Trigonal Na3H6NbO7 from first principles

This crystal was built from Na3H6VO7 (R3) by replacing V by Nb.

How was it computed?
We optimised the atoms and lattice with plane-wave PBE in VASP, keeping the symmetry. We then ran the hybrid PBE0 (VASP) on the result. For comparison we relaxed it with the machine-learned potential MACE-MPA-0.

Computing times, on virtual CPUs of a shared server
Method | k-points | One run
PBE (VASP) | 4×4×4 | 87 s on 1 CPU
r2SCAN (VASP) | 4×4×4 | 3 min on 2 CPUs
PBE0 (VASP) | 2×2×2 | 2.5 min on 2 CPUs
MACE-MPA-0 | n/a | 1.3 s on 1 CPU
One run is the wall time to compute the 17-atom cell from scratch, at fixed geometry with those k-points, plus any analysis of its bands, orbitals and charges, which differs between methods.

Where are the atoms?
The crystal is trigonal (R3). Its primitive cell in POSCAR format:
Na3H6NbO7
1.0
4.3704 2.5233 2.6482
-4.3704 2.5233 2.6482
0 -5.0465 2.6482
H O Na Nb
6 7 3 1
Direct
0.8878 0.7515 0.5039
0.5039 0.8878 0.7515
0.7515 0.5039 0.8878
0.9217 0.6037 0.2557
0.2557 0.9217 0.6037
0.6037 0.2557 0.9217
0.2313 0.2313 0.2313
0.0055 0.043 0.6817
0.6817 0.0055 0.043
0.043 0.6817 0.0055
0.8398 0.5837 0.395
0.395 0.8398 0.5837
0.5837 0.395 0.8398
0.6197 0.1836 0.428
0.428 0.6197 0.1836
0.1836 0.428 0.6197
0.9993 0.9993 0.9993

What is known of its stability?
At 0 K, MACE-MPA-0 finds no imaginary vibration at the zone centre.

What does the calculation predict?
Property | Method and value
Band gap (eV) | PBE gives 4.47, PBE0 gives 6.82
Formation energy (eV/atom) | PBE gives −1.609
Volume per atom (Å³) | PBE gives 10.31, MACE-MPA-0 gives 10.50
Bulk modulus (GPa) | MACE-MPA-0 gives 38
Harmonic-mean electron mass (m_e) | PBE gives 0.611

In PBE the gap is indirect; the valence edge is mainly O p; the conduction edge is mainly O s and Na s.